Crystal record: LiAlTi2O6 (P4/mmm)

LiAlTi2O6 was built from AgAlTi2O6 (P4/mmm; itself made from PbTiO3 by substitution) by replacing Ag by Li.

How was it computed?
PBE: plane-wave DFT (VASP), gave the structure
SevenNet-0: machine-learned potential, relaxed for itself

Computing times, on virtual CPUs of a shared server
Method | k-points | One run
PBE (VASP) | 8×8×4 | 2 min on 1 CPU
SevenNet-0 | n/a | under 1 s on 1 CPU
One run is the wall time to compute the 10-atom cell from scratch, at fixed geometry with those k-points, plus any analysis of its bands, orbitals and charges, which differs between methods.

A machine-learned potential finds that this structure, once disturbed, distorts and gains at least 660 meV per atom.

Where are the atoms?
The crystal is tetragonal (P4/mmm). Its primitive cell in fractional coordinates:
a, b, c = 3.844, 3.844, 7.527 Å; α, β, γ = 90°, 90°, 90°
O 0 0.5 0.2053
O 0.5 0 0.2053
O 0.5 0.5 0
O 0 0.5 0.7947
O 0.5 0 0.7947
O 0.5 0.5 0.5
Al 0 0 0
Ti 0.5 0.5 0.2437
Ti 0.5 0.5 0.7563
Li 0 0 0.5

Ti has 6 O at 1.83 to 1.94 Å.

What does the calculation predict?
Property | PBE | SevenNet-0
Band gap (eV) | 0.72 | n/a
Formation energy (eV/atom) | −2.245 | −2.285
Volume per atom (Å³) | 11.12 | 11.16
Harmonic-mean electron mass (m_e) | 0.376 | n/a

In PBE the gap is indirect; the valence edge is mainly O p; the conduction edge is mainly Al s and O p.

What is known of its stability?
At 0 K, SevenNet-0 finds it unstable, with imaginary vibration at the zone centre (down to 317i cm⁻¹).